Relaxed structures: NaH

Films of NaH with (001) faces were cut to different thicknesses. Each has the bulk's composition, and bare surfaces. The in-plane lattice was held at the bulk's, and all atoms relaxed.

The (001) surface of NaH (Fm-3m), 7.2 Å film, relaxed in PBEsol (VASP):
6
Lattice="3.3884 0 0 0 3.3884 0 0 0 17.7919" pbc="T T F"
H 0 0 6.493
Na 1.694 1.694 6.511
Na 0 0 8.896
H 1.694 1.694 8.896
H 0 0 11.299
Na 1.694 1.694 11.281

The (001) surface of NaH (Fm-3m), 7.2 Å film, relaxed in PBE (Quantum ESPRESSO):
6
Lattice="3.4209 0 0 0 3.4209 0 0 0 17.7919" pbc="T T F"
H 0 0 6.468
Na 1.71 1.71 6.492
Na 0 0 8.896
H 1.71 1.71 8.896
H 0 0 11.323
Na 1.71 1.71 11.3

The (001) surface of NaH (Fm-3m), 12.0 Å film, relaxed in PBEsol (VASP):
10
Lattice="3.3884 0 0 0 3.3884 0 0 0 22.5838" pbc="T T F"
H 0 0 6.492
Na 1.694 1.694 6.512
Na 0 0 8.892
H 1.694 1.694 8.894
H 0 0 11.292
Na 1.694 1.694 11.292
Na 0 0 13.692
H 1.694 1.694 13.69
H 0 0 16.091
Na 1.694 1.694 16.072

The (001) surface of NaH (Fm-3m), 12.0 Å film, relaxed in PBE (Quantum ESPRESSO):
10
Lattice="3.4209 0 0 0 3.4209 0 0 0 22.5838" pbc="T T F"
H 0 0 6.444
Na 1.71 1.71 6.469
Na 0 0 8.871
H 1.71 1.71 8.873
H 0 0 11.292
Na 1.71 1.71 11.292
Na 0 0 13.713
H 1.71 1.71 13.711
H 0 0 16.139
Na 1.71 1.71 16.115

The (001) surface of NaH (Fm-3m), 16.8 Å film, relaxed in PBEsol (VASP):
14
Lattice="3.3884 0 0 0 3.3884 0 0 0 27.3757" pbc="T T F"
H 0 0 6.484
Na 1.694 1.694 6.502
Na 0 0 8.885
H 1.694 1.694 8.887
H 0 0 11.286
Na 1.694 1.694 11.286
Na 0 0 13.688
H 1.694 1.694 13.688
H 0 0 16.089
Na 1.694 1.694 16.09
Na 0 0 18.491
H 1.694 1.694 18.489
H 0 0 20.892
Na 1.694 1.694 20.874

The (001) surface of NaH (Fm-3m), 16.8 Å film, relaxed in PBE (Quantum ESPRESSO):
14
Lattice="3.4209 0 0 0 3.4209 0 0 0 27.3757" pbc="T T F"
H 0 0 6.425
Na 1.71 1.71 6.45
Na 0 0 8.851
H 1.71 1.71 8.853
H 0 0 11.27
Na 1.71 1.71 11.271
Na 0 0 13.688
H 1.71 1.71 13.688
H 0 0 16.105
Na 1.71 1.71 16.105
Na 0 0 18.524
H 1.71 1.71 18.522
Na 1.71 1.71 20.926
H 0 0 20.951

The (001) surface of NaH (Fm-3m), 21.6 Å film, relaxed in PBEsol (VASP):
18
Lattice="3.3884 0 0 0 3.3884 0 0 0 32.1677" pbc="T T F"
H 0 0 6.482
Na 1.694 1.694 6.501
Na 0 0 8.882
H 1.694 1.694 8.884
H 0 0 11.281
Na 1.694 1.694 11.281
Na 0 0 13.682
H 1.694 1.694 13.682
H 0 0 16.084
Na 1.694 1.694 16.084
Na 0 0 18.486
H 1.694 1.694 18.486
H 0 0 20.886
Na 1.694 1.694 20.887
Na 0 0 23.286
H 1.694 1.694 23.284
H 0 0 25.686
Na 1.694 1.694 25.666

The (001) surface of NaH (Fm-3m), 21.6 Å film, relaxed in PBE (Quantum ESPRESSO):
18
Lattice="3.4209 0 0 0 3.4209 0 0 0 32.1677" pbc="T T F"
H 0 0 6.423
Na 1.71 1.71 6.448
Na 0 0 8.848
H 1.71 1.71 8.85
H 0 0 11.263
Na 1.71 1.71 11.263
Na 0 0 13.674
H 1.71 1.71 13.674
H 0 0 16.084
Na 1.71 1.71 16.084
Na 0 0 18.493
H 1.71 1.71 18.493
H 0 0 20.905
Na 1.71 1.71 20.905
Na 0 0 23.32
H 1.71 1.71 23.318
H 0 0 25.745
Na 1.71 1.71 25.72
